Relaxed structures: Ga2AlSb3

In Ga2AlSb3, one Al atom in 4 was replaced by Be, Si or Zn. All runs used one cell of 24 atoms, in which the atoms and the lattice relaxed.

Be substituting for Al in Ga2AlSb3 (P3m1), 1 in 4, relaxed in PBE (VASP):
{"group": "P3m1", "cell": {"a": 8.71, "c": 10.696}, "sites": [["Al", "3d", 0.0054, 0.5027, 0.9961], ["Be", "1a", 0, 0, 0.9984], ["Ga", "1b", "1/3", "2/3", 0.3363], ["Ga", "1c", "2/3", "1/3", 0.6655], ["Ga", "3d", 0.1661, 0.3322, 0.6746], ["Ga", "3d", 0.326, 0.163, 0.3315], ["Sb", "1a", 0, 0, 0.2302], ["Sb", "1b", "1/3", "2/3", 0.5869], ["Sb", "1c", "2/3", "1/3", 0.9162], ["Sb", "3d", 0.1564, 0.3128, 0.9236], ["Sb", "3d", 0.3305, 0.1653, 0.5811], ["Sb", "3d", 0.5004, 0.0008, 0.2486]]}

Si substituting for Al in Ga2AlSb3 (P3m1), 1 in 4, relaxed in PBE (VASP):
{"group": "P3m1", "cell": {"a": 8.844, "c": 10.724}, "sites": [["Al", "3d", 0.5018, 0.0037, 0.0023], ["Ga", "1b", "1/3", "2/3", 0.3381], ["Ga", "1c", "2/3", "1/3", 0.6611], ["Ga", "3d", 0.1651, 0.3302, 0.6647], ["Ga", "3d", 0.3349, 0.1675, 0.3306], ["Sb", "1a", 0, 0, 0.2467], ["Sb", "1b", "1/3", "2/3", 0.5902], ["Sb", "1c", "2/3", "1/3", 0.9141], ["Sb", "3d", 0.0019, 0.501, 0.2524], ["Sb", "3d", 0.1658, 0.3315, 0.9181], ["Sb", "3d", 0.3324, 0.1662, 0.582], ["Si", "1a", 0, 0, 0.9996]]}

Zn substituting for Al in Ga2AlSb3 (P3m1), 1 in 4, relaxed in PBE (VASP):
{"group": "P3m1", "cell": {"a": 8.768, "c": 10.777}, "sites": [["Al", "3d", 0.0033, 0.5016, 0.9983], ["Ga", "1b", "1/3", "2/3", 0.332], ["Ga", "1c", "2/3", "1/3", 0.6686], ["Ga", "3d", 0.1674, 0.3347, 0.6694], ["Ga", "3d", 0.3301, 0.165, 0.3345], ["Sb", "1a", 0, 0, 0.2459], ["Sb", "1b", "1/3", "2/3", 0.5807], ["Sb", "1c", "2/3", "1/3", 0.9176], ["Sb", "3d", 0.1643, 0.3285, 0.9167], ["Sb", "3d", 0.3334, 0.1667, 0.5835], ["Sb", "3d", 0.5006, 0.0012, 0.2491], ["Zn", "1a", 0, 0, 0.0007]]}

Zn substituting for Al in Ga2AlSb3 (P3m1), 1 in 4, relaxed in LDA (CP2K):
{"group": "P3m1", "cell": {"a": 8.556, "c": 10.519}, "sites": [["Al", "3d", 0.0033, 0.5017, 0.9982], ["Ga", "1b", "1/3", "2/3", 0.3324], ["Ga", "1c", "2/3", "1/3", 0.6682], ["Ga", "3d", 0.1672, 0.3345, 0.669], ["Ga", "3d", 0.3301, 0.1651, 0.3348], ["Sb", "1a", 0, 0, 0.2459], ["Sb", "1b", "1/3", "2/3", 0.5809], ["Sb", "1c", "2/3", "1/3", 0.9169], ["Sb", "3d", 0.1637, 0.3274, 0.9163], ["Sb", "3d", 0.3334, 0.1667, 0.5834], ["Sb", "3d", 0.5006, 0.0012, 0.2497], ["Zn", "1a", 0, 0, 0.0013]]}
